Relaxed structures: NiCu9Al2

In NiCu9Al2 at 2.5 GPa, every Cu atom was replaced by Co or Ag. Each began in the structure of NiCu9Al2, and the atoms and the lattice relaxed at 2.5 GPa within its symmetry.

NiCu9Al2 (P-3m1), at 2.5 GPa, relaxed in rev-vdW-DF2 (CP2K):
{"group": "P-3m1", "cell": {"a": 4.089, "c": 9.999}, "sites": [["Al", "2d", "1/3", "2/3", 0.6697], ["Cu", "1b", 0, 0, 0.5], ["Cu", "2c", 0, 0, 0.2468], ["Cu", "2d", "1/3", "2/3", 0.1654], ["Cu", "2d", "1/3", "2/3", 0.4172], ["Cu", "2d", "1/3", "2/3", 0.9199], ["Ni", "1a", 0, 0, 0]]}

NiCo9Al2 (P-3m1), at 2.5 GPa, spin-polarized, relaxed in PBEsol (VASP):
{"group": "P-3m1", "cell": {"a": 3.918, "c": 9.628}, "sites": [["Al", "2d", "1/3", "2/3", 0.6635], ["Co", "1b", 0, 0, 0.5], ["Co", "2c", 0, 0, 0.248], ["Co", "2d", "1/3", "2/3", 0.1554], ["Co", "2d", "1/3", "2/3", 0.4138], ["Co", "2d", "1/3", "2/3", 0.911], ["Ni", "1a", 0, 0, 0]]}

NiAg9Al2 (P-3m1), at 2.5 GPa, relaxed in PBEsol (VASP):
{"group": "P-3m1", "cell": {"a": 4.453, "c": 10.873}, "sites": [["Ag", "1b", 0, 0, 0.5], ["Ag", "2c", 0, 0, 0.2472], ["Ag", "2d", "1/3", "2/3", 0.1639], ["Ag", "2d", "1/3", "2/3", 0.4162], ["Ag", "2d", "1/3", "2/3", 0.9182], ["Al", "2d", "1/3", "2/3", 0.6697], ["Ni", "1a", 0, 0, 0]]}

NiAg9Al2 (P-3m1), at 2.5 GPa, relaxed in rev-vdW-DF2 (CP2K):
{"group": "P-3m1", "cell": {"a": 4.534, "c": 11.074}, "sites": [["Ag", "1b", 0, 0, 0.5], ["Ag", "2c", 0, 0, 0.2472], ["Ag", "2d", "1/3", "2/3", 0.1639], ["Ag", "2d", "1/3", "2/3", 0.4162], ["Ag", "2d", "1/3", "2/3", 0.9181], ["Al", "2d", "1/3", "2/3", 0.6697], ["Ni", "1a", 0, 0, 0]]}
